Relaxed structures: GaPbIO6

Biaxial strain was applied to GaPbIO6 in the (0001) plane. Positive strain is tensile. Indices refer to the conventional cell of the ordered crystal (P312). The atoms and the rest of the lattice relaxed, so that the only stress is the imposed one.

GaPbIO6 (P312), relaxed in SCAN (VASP):
{"group": "P312", "cell": {"a": 5.16, "c": 5.398}, "sites": [["Ga", "1d", "1/3", "2/3", 0.5], ["I", "1f", "2/3", "1/3", 0.5], ["O", "6l", 0.3863, 0.0136, 0.6992], ["Pb", "1a", 0, 0, 0]]}

GaPbIO6 (P312), -0.5% biaxial strain in the (0001) plane, relaxed in r2SCAN (our DFT code):
{"group": "P312", "cell": {"a": 5.128, "c": 5.464}, "sites": [["Ga", "1d", "1/3", "2/3", 0.5], ["I", "1f", "2/3", "1/3", 0.5], ["O", "6l", 0.3852, 0.0134, 0.697], ["Pb", "1a", 0, 0, 0]]}

GaPbIO6 (P312), -0.5% biaxial strain in the (0001) plane, relaxed in PBEsol (our DFT code):
{"group": "P312", "cell": {"a": 5.142, "c": 5.423}, "sites": [["Ga", "1d", "1/3", "2/3", 0.5], ["I", "1f", "2/3", "1/3", 0.5], ["O", "6l", 0.3845, 0.0122, 0.7004], ["Pb", "1a", 0, 0, 0]]}

GaPbIO6 (P312), -0.5% biaxial strain in the (0001) plane, relaxed in SCAN (VASP):
{"group": "P312", "cell": {"a": 5.134, "c": 5.425}, "sites": [["Ga", "1d", "1/3", "2/3", 0.5], ["I", "1f", "2/3", "1/3", 0.5], ["O", "6l", 0.3853, 0.0133, 0.6986], ["Pb", "1a", 0, 0, 0]]}

GaPbIO6 (P312), +0.5% biaxial strain in the (0001) plane, relaxed in r2SCAN (our DFT code):
{"group": "P312", "cell": {"a": 5.179, "c": 5.409}, "sites": [["Ga", "1d", "1/3", "2/3", 0.5], ["I", "1f", "2/3", "1/3", 0.5], ["O", "6l", 0.3873, 0.0141, 0.6984], ["Pb", "1a", 0, 0, 0]]}

GaPbIO6 (P312), +0.5% biaxial strain in the (0001) plane, relaxed in PBEsol (our DFT code):
{"group": "P312", "cell": {"a": 5.193, "c": 5.367}, "sites": [["Ga", "1d", "1/3", "2/3", 0.5], ["I", "1f", "2/3", "1/3", 0.5], ["O", "6l", 0.3865, 0.0129, 0.7017], ["Pb", "1a", 0, 0, 0]]}

GaPbIO6 (P312), +0.5% biaxial strain in the (0001) plane, relaxed in SCAN (VASP):
{"group": "P312", "cell": {"a": 5.186, "c": 5.369}, "sites": [["Ga", "1d", "1/3", "2/3", 0.5], ["I", "1f", "2/3", "1/3", 0.5], ["O", "6l", 0.3873, 0.0139, 0.7], ["Pb", "1a", 0, 0, 0]]}

GaPbIO6 (P312), +1% biaxial strain in the (0001) plane, relaxed in r2SCAN (our DFT code):
{"group": "P312", "cell": {"a": 5.205, "c": 5.381}, "sites": [["Ga", "1d", "1/3", "2/3", 0.5], ["I", "1f", "2/3", "1/3", 0.5], ["O", "6l", 0.3883, 0.0145, 0.699], ["Pb", "1a", 0, 0, 0]]}

GaPbIO6 (P312), +1% biaxial strain in the (0001) plane, relaxed in PBEsol (our DFT code):
{"group": "P312", "cell": {"a": 5.219, "c": 5.339}, "sites": [["Ga", "1d", "1/3", "2/3", 0.5], ["I", "1f", "2/3", "1/3", 0.5], ["O", "6l", 0.3874, 0.0133, 0.7023], ["Pb", "1a", 0, 0, 0]]}

GaPbIO6 (P312), +1% biaxial strain in the (0001) plane, relaxed in SCAN (VASP):
{"group": "P312", "cell": {"a": 5.212, "c": 5.343}, "sites": [["Ga", "1d", "1/3", "2/3", 0.5], ["I", "1f", "2/3", "1/3", 0.5], ["O", "6l", 0.3883, 0.0143, 0.7006], ["Pb", "1a", 0, 0, 0]]}

GaPbIO6 (P312), +1% biaxial strain in the (0001) plane, other dimensions held, relaxed in r2SCAN (our DFT code):
{"group": "P312", "cell": {"a": 5.205, "c": 5.437}, "sites": [["Ga", "1d", "1/3", "2/3", 0.5], ["I", "1f", "2/3", "1/3", 0.5], ["O", "6l", 0.3878, 0.0146, 0.6973], ["Pb", "1a", 0, 0, 0]]}

GaPbIO6 (P312), +1% biaxial strain in the (0001) plane, other dimensions held, relaxed in PBEsol (our DFT code):
{"group": "P312", "cell": {"a": 5.219, "c": 5.395}, "sites": [["Ga", "1d", "1/3", "2/3", 0.5], ["I", "1f", "2/3", "1/3", 0.5], ["O", "6l", 0.387, 0.0134, 0.7005], ["Pb", "1a", 0, 0, 0]]}

GaPbIO6 (P312), +1% biaxial strain in the (0001) plane, other dimensions held, relaxed in SCAN (VASP):
{"group": "P312", "cell": {"a": 5.212, "c": 5.398}, "sites": [["Ga", "1d", "1/3", "2/3", 0.5], ["I", "1f", "2/3", "1/3", 0.5], ["O", "6l", 0.3878, 0.0143, 0.6988], ["Pb", "1a", 0, 0, 0]]}
